CoNbF6 (P42/mcm)

The starting structure is that of AgTaF6 (P42/mcm), with Ag replaced by Co, and Ta replaced by Nb.

Method
VASP relaxed the atoms and the lattice in PBE+U, with PBE PAW potentials (F, Co, Nb_pv), a 520 eV cutoff, Gaussian smearing of 0.05 eV, U = 3.32 eV on Co d and 5×5×3 k-points along the computed cell's own vectors. r2SCAN was run once at that geometry, with no U, from the same starting spins. The spins are collinear and spin–orbit coupling is left out, so no moment has an orbital part. An atom's moment is the part within a sphere round it, so the atoms' moments needn't add up to the cell's. In a test, such moments on V to Ni lay typically 0.2 to 0.4 μB from measured ordered moments.

Computing times, on virtual CPUs of a shared Intel Xeon server
Method | k-points | Work | Runs | Total CPU time
PBE+U (VASP) | 5×5×3 | 1 cell of 16 atoms, relaxed | 5 | 2.1 h
r2SCAN (VASP) | 5×5×3 | 1 cell of 16 atoms, fixed geometry | 1 | 42 min
A total includes any relaxation, mostly from another method's geometry, and further runs for band edges, spin states, other properties or references, whose cells and meshes can differ.

A machine-learned potential finds that the relaxed structure, once disturbed, distorts and gains about 10 meV per atom or more. The PBE+U formation energy is against the pure elements, each relaxed by the same method but with no U on Co. It includes the fitted corrections of Wang et al. (2021) that the Materials Project uses: −0.462 eV for each F and −1.638 eV for each Co. In a test on known compounds, such values lay typically 0.05 eV per atom from measured enthalpies, and over 0.18 in one case of ten. It doesn't show whether the crystal is stable against other compounds.

Results
Property | Method and value
Net spin moment of the 16-atom cell | PBE+U gives 4.00 μB, r2SCAN gives 8.01 μB
Formation energy | PBE+U gives −2.836 eV/atom
Volume | PBE+U gives 12.51 Å³ per atom

In PBE+U the state given has antiparallel spins that don't cancel, and a gap at the computed k-points. Its spins started with sizes of 4 μB on Co and 0.6 μB on Nb. The crystal was first relaxed from a start with parallel spins, and two other patterns of signs were then tried at that geometry. Both ended with much the same moments as the first. An order that wasn't tried may lie lower. The relaxation kept the symmetry of the atoms and their starting spins. Any distortions of under 0.02 Å were then averaged out. r2SCAN reached another spin state than PBE+U did.

Structure
The crystal is tetragonal, P42/mcm (No. 132), with a = 4.843 Å, c = 8.536 Å. These and the sites are of the conventional cell, and the computed one has 16 atoms.

Element | Site | Position | Spin moment in PBE+U (μB) | Spin moment in r2SCAN (μB)
F | 8o | 0.2270, 0.2270, 0.3414 | 0.01 | 0.05
F | 4i | 0.2831, 0.2831, 0 | 0.02 | −0.01
Co | 2d | 1/2, 1/2, 1/4 | 2.75 | 2.80
Nb | 2a | 0, 0, 0 | −0.79 | 0.92